Crystal record: In2BiCl (Fm-3m)

In2BiCl was modelled from In2PCl (R-3m; itself made from InTe by substitution) by replacing P by Bi.

How was it computed?
VASP relaxed the cell in PBEsol, with PBE PAW potentials (Cl, In_d, Bi_d), a 450 eV cutoff, Gaussian smearing of 0.1 eV. A copy was also relaxed with the machine-learned potential PET-OMat-S.

Computing times, on virtual CPUs of a shared server
Method | k-points | One run
PBEsol (VASP) | 10×10×10 | 2.5 min on 1 CPU
PET-OMat-S | n/a | under 1 s on 1 CPU
One run is the wall time to compute the 4-atom cell from scratch, at fixed geometry with those k-points, plus any analysis of its bands, orbitals and charges, which differs between methods.

The cell's proportions changed by 105% as it relaxed. A machine-learned potential finds that this structure, once disturbed, distorts and gains at least 6 meV per atom.

Where are the atoms?
data_In2BiCl
_symmetry_space_group_name_H-M 'Fm-3m'
_symmetry_Int_Tables_number 225
_cell_length_a 7.45
_cell_length_b 7.45
_cell_length_c 7.45
_cell_angle_alpha 90
_cell_angle_beta 90
_cell_angle_gamma 90
loop_
_atom_site_label
_atom_site_fract_x
_atom_site_fract_y
_atom_site_fract_z
Bi1 0 0 0
Cl1 0 0 0.5
In1 0.25 0.25 0.25

What does the calculation predict?
Property | Method and value
Formation energy (eV/atom) | PBEsol gives −0.321, PET-OMat-S gives −0.385
Volume per atom (Å³) | PBEsol gives 25.84, PET-OMat-S gives 27.94
Bulk modulus (GPa) | PET-OMat-S gives 36

It has no band gap in PBEsol.

What is known of its stability?
At 0 K, PET-OMat-S finds it unstable, with imaginary vibration in a supercell of 32 atoms (down to 50i cm⁻¹).